Relaxed structures: Ba3ZrTi2O9

In Ba3ZrTi2O9 at 6 GPa, every Ba atom was replaced by Sr or Pb. Each began in the structure of Ba3ZrTi2O9, and the atoms and the lattice relaxed at 6 GPa within its symmetry.

Ba3ZrTi2O9 (Cmmm), at 6 GPa, relaxed in r2SCAN (VASP):
{"group": "Cmmm", "cell": {"a": 5.679, "b": 17.035, "c": 4.045}, "sites": [["Ba", "2b", 0, 0.5, 0], ["Ba", "4i", 0, 0.1702, 0], ["O", "2a", 0, 0, 0], ["O", "4f", 0.25, 0.25, 0.5], ["O", "4i", 0, 0.3313, 0], ["O", "8q", 0.2404, 0.4131, 0.5], ["Ti", "4j", 0, 0.3318, 0.5], ["Zr", "2d", 0, 0, 0.5]]}

Ba3ZrTi2O9 (Cmmm), at 6 GPa, relaxed in PBEsol (GPAW):
{"group": "Cmmm", "cell": {"a": 5.653, "b": 16.958, "c": 4.023}, "sites": [["Ba", "2b", 0, 0.5, 0], ["Ba", "4i", 0, 0.17, 0], ["O", "2a", 0, 0, 0], ["O", "4f", 0.25, 0.25, 0.5], ["O", "4i", 0, 0.3314, 0], ["O", "8q", 0.241, 0.4133, 0.5], ["Ti", "4j", 0, 0.3318, 0.5], ["Zr", "2d", 0, 0, 0.5]]}

Ba3ZrTi2O9 (Cmmm), at 6 GPa, relaxed in vdW-DF3-opt1 (Quantum ESPRESSO):
{"group": "Cmmm", "cell": {"a": 5.665, "b": 16.993, "c": 4.035}, "sites": [["Ba", "2b", 0, 0.5, 0], ["Ba", "4i", 0, 0.17, 0], ["O", "2a", 0, 0, 0], ["O", "4f", 0.25, 0.25, 0.5], ["O", "4i", 0, 0.3313, 0], ["O", "8q", 0.2404, 0.413, 0.5], ["Ti", "4j", 0, 0.3317, 0.5], ["Zr", "2d", 0, 0, 0.5]]}

Ba3ZrTi2O9 (Cmmm), at 6 GPa, relaxed in LAK (VASP):
{"group": "Cmmm", "cell": {"a": 5.733, "b": 17.191, "c": 4.078}, "sites": [["Ba", "2b", 0, 0.5, 0], ["Ba", "4i", 0, 0.1702, 0], ["O", "2a", 0, 0, 0], ["O", "4f", 0.25, 0.25, 0.5], ["O", "4i", 0, 0.3314, 0], ["O", "8q", 0.2406, 0.4132, 0.5], ["Ti", "4j", 0, 0.3319, 0.5], ["Zr", "2d", 0, 0, 0.5]]}

Ba3ZrTi2O9 (Cmmm), at 6 GPa, relaxed in WC (SIESTA):
{"group": "Cmmm", "cell": {"a": 5.656, "b": 16.968, "c": 4.028}, "sites": [["Ba", "2b", 0, 0.5, 0], ["Ba", "4i", 0, 0.1699, 0], ["O", "2a", 0, 0, 0], ["O", "4f", 0.25, 0.25, 0.5], ["O", "4i", 0, 0.3313, 0], ["O", "8q", 0.2404, 0.413, 0.5], ["Ti", "4j", 0, 0.3316, 0.5], ["Zr", "2d", 0, 0, 0.5]]}

Sr3ZrTi2O9 (Cmmm), at 6 GPa, relaxed in r2SCAN (VASP):
{"group": "Cmmm", "cell": {"a": 5.577, "b": 16.739, "c": 3.974}, "sites": [["O", "2a", 0, 0, 0], ["O", "4f", 0.25, 0.25, 0.5], ["O", "4i", 0, 0.3296, 0], ["O", "8q", 0.2399, 0.4131, 0.5], ["Sr", "2b", 0, 0.5, 0], ["Sr", "4i", 0, 0.1717, 0], ["Ti", "4j", 0, 0.3313, 0.5], ["Zr", "2d", 0, 0, 0.5]]}

Sr3ZrTi2O9 (Cmmm), at 6 GPa, relaxed in PBEsol (GPAW):
{"group": "Cmmm", "cell": {"a": 5.552, "b": 16.664, "c": 3.952}, "sites": [["O", "2a", 0, 0, 0], ["O", "4f", 0.25, 0.25, 0.5], ["O", "4i", 0, 0.3294, 0], ["O", "8q", 0.2404, 0.4133, 0.5], ["Sr", "2b", 0, 0.5, 0], ["Sr", "4i", 0, 0.1717, 0], ["Ti", "4j", 0, 0.3314, 0.5], ["Zr", "2d", 0, 0, 0.5]]}

Sr3ZrTi2O9 (Cmmm), at 6 GPa, relaxed in vdW-DF3-opt1 (Quantum ESPRESSO):
{"group": "Cmmm", "cell": {"a": 5.558, "b": 16.682, "c": 3.96}, "sites": [["O", "2a", 0, 0, 0], ["O", "4f", 0.25, 0.25, 0.5], ["O", "4i", 0, 0.3293, 0], ["O", "8q", 0.2398, 0.4131, 0.5], ["Sr", "2b", 0, 0.5, 0], ["Sr", "4i", 0, 0.1717, 0], ["Ti", "4j", 0, 0.3312, 0.5], ["Zr", "2d", 0, 0, 0.5]]}

Sr3ZrTi2O9 (Cmmm), at 6 GPa, relaxed in LAK (VASP):
{"group": "Cmmm", "cell": {"a": 5.618, "b": 16.864, "c": 3.998}, "sites": [["O", "2a", 0, 0, 0], ["O", "4f", 0.25, 0.25, 0.5], ["O", "4i", 0, 0.3298, 0], ["O", "8q", 0.2401, 0.4132, 0.5], ["Sr", "2b", 0, 0.5, 0], ["Sr", "4i", 0, 0.1717, 0], ["Ti", "4j", 0, 0.3315, 0.5], ["Zr", "2d", 0, 0, 0.5]]}

Sr3ZrTi2O9 (Cmmm), at 6 GPa, relaxed in WC (SIESTA):
{"group": "Cmmm", "cell": {"a": 5.556, "b": 16.676, "c": 3.959}, "sites": [["O", "2a", 0, 0, 0], ["O", "4f", 0.25, 0.25, 0.5], ["O", "4i", 0, 0.3295, 0], ["O", "8q", 0.2399, 0.413, 0.5], ["Sr", "2b", 0, 0.5, 0], ["Sr", "4i", 0, 0.1712, 0], ["Ti", "4j", 0, 0.3311, 0.5], ["Zr", "2d", 0, 0, 0.5]]}

Pb3ZrTi2O9 (Cmmm), at 6 GPa, relaxed in vdW-DF3-opt1 (Quantum ESPRESSO):
{"group": "Cmmm", "cell": {"a": 5.598, "b": 16.781, "c": 3.986}, "sites": [["O", "2a", 0, 0, 0], ["O", "4f", 0.25, 0.25, 0.5], ["O", "4i", 0, 0.3276, 0], ["O", "8q", 0.2374, 0.4133, 0.5], ["Pb", "2b", 0, 0.5, 0], ["Pb", "4i", 0, 0.1755, 0], ["Ti", "4j", 0, 0.3326, 0.5], ["Zr", "2d", 0, 0, 0.5]]}

Pb3ZrTi2O9 (Cmmm), at 6 GPa, relaxed in LAK (VASP):
{"group": "Cmmm", "cell": {"a": 5.661, "b": 16.967, "c": 4.022}, "sites": [["O", "2a", 0, 0, 0], ["O", "4f", 0.25, 0.25, 0.5], ["O", "4i", 0, 0.3271, 0], ["O", "8q", 0.2371, 0.4135, 0.5], ["Pb", "2b", 0, 0.5, 0], ["Pb", "4i", 0, 0.1766, 0], ["Ti", "4j", 0, 0.3331, 0.5], ["Zr", "2d", 0, 0, 0.5]]}

Pb3ZrTi2O9 (Cmmm), at 6 GPa, relaxed in WC (SIESTA):
{"group": "Cmmm", "cell": {"a": 5.597, "b": 16.781, "c": 3.988}, "sites": [["O", "2a", 0, 0, 0], ["O", "4f", 0.25, 0.25, 0.5], ["O", "4i", 0, 0.3285, 0], ["O", "8q", 0.2382, 0.4131, 0.5], ["Pb", "2b", 0, 0.5, 0], ["Pb", "4i", 0, 0.1737, 0], ["Ti", "4j", 0, 0.3322, 0.5], ["Zr", "2d", 0, 0, 0.5]]}
